Crystal record: Be2Y2MnO7 (P-421m)

The starting structure is that of Be2Y2GeO7 (P-421m), with Ge replaced by Mn.

VASP relaxed the atoms and the lattice in PBE+U, with PBE PAW potentials (Be, O, Mn_pv, Y_sv), a 520 eV cutoff, Gaussian smearing of 0.05 eV, U = 3.9 eV on Mn d and 3×3×5 k-points along the computed cell's own vectors. r2SCAN was run once at that geometry, with no U, from the same starting spins. The spins are collinear and spin–orbit coupling is left out, so no moment has an orbital part. An atom's moment is the part within a sphere round it, so the atoms' moments needn't add up to the cell's. In a test, such moments on V to Ni lay typically 0.2 to 0.4 μB from measured ordered moments. In a test, a search of spin orders like the one below ended with antiparallel spins for three in four known antiferromagnets, and with parallel ones for seven in eight ferromagnets.

Computing times, on virtual CPUs of a shared server
Method | k-points | Work | Runs | Total CPU time
PBE+U (VASP) | 3×3×5 | 1 cell of 24 atoms, relaxed | 4 | 42 min
r2SCAN (VASP) | 3×3×5 | 1 cell of 24 atoms, fixed geometry | 1 | 36 min
A total includes any relaxation, mostly from another method's geometry, and further runs for band edges, spin states, other properties or references, whose cells and meshes can differ.

A machine-learned potential finds that the relaxed structure, once disturbed, distorts and gains about 39 meV per atom or more. The PBE+U formation energy is against the pure elements, each relaxed by the same method but with no U on Mn. It includes the fitted corrections of Wang et al. (2021) that the Materials Project uses: −0.687 eV for each O and −1.668 eV for each Mn. In a test on known compounds, such values lay typically 0.05 eV per atom from measured enthalpies, and over 0.18 in one case of ten. It doesn't show whether the crystal is stable against other compounds.

Property | Method and value
Net spin moment of the 24-atom cell | PBE+U gives 6.00 μB, r2SCAN gives 6.00 μB
Formation energy | PBE+U gives −3.069 eV/atom
Volume | PBE+U gives 11.14 Å³ per atom

In PBE+U the state given has parallel spins, and a gap at the computed k-points. Its spins started with sizes of 5 μB on Mn. The crystal was first relaxed from a start with parallel spins, and one other pattern of signs was then tried at that geometry. The first state is the one given. The other had antiparallel spins that cancel, and lay 4 meV per atom of Mn above it. So small a difference leaves the true order open. The relaxation kept the symmetry of the atoms and their starting spins. Any distortions of under 0.02 Å were then averaged out.

The crystal is tetragonal (P-421m). Its 24-atom cell in POSCAR format:
Be2Y2MnO7
1.0
7.376 0 0
0 7.376 0
0 0 4.9143
Be O Mn Y
4 14 2 4
Direct
0.1352 0.3648 0.9487
0.6352 0.1352 0.0513
0.3648 0.8648 0.0513
0.8648 0.6352 0.9487
0 0.5 0.8077
0.5 0 0.1923
0.1427 0.3573 0.271
0.6427 0.1427 0.729
0.3573 0.8573 0.729
0.8573 0.6427 0.271
0.0781 0.1707 0.7677
0.8293 0.0781 0.2323
0.1707 0.9219 0.2323
0.9219 0.8293 0.7677
0.5781 0.3293 0.2323
0.4219 0.6707 0.2323
0.6707 0.5781 0.7677
0.3293 0.4219 0.7677
0 0 0
0.5 0.5 0
0.3395 0.1605 0.5031
0.8395 0.3395 0.4969
0.1605 0.6605 0.4969
0.6605 0.8395 0.5031

Spin moments in μB, in the same order of atoms:
PBE+U: 0.01 0.01 0.01 0.01 −0.02 −0.02 0.00 0.00 0.00 0.00 −0.02 −0.02 −0.02 −0.02 −0.02 −0.02 −0.02 −0.02 2.98 2.98 0.02 0.02 0.02 0.02
r2SCAN: 0.01 0.01 0.01 0.01 −0.01 −0.01 0.00 0.00 0.00 0.00 0.02 0.02 0.02 0.02 0.02 0.02 0.02 0.02 2.76 2.76 0.02 0.02 0.02 0.02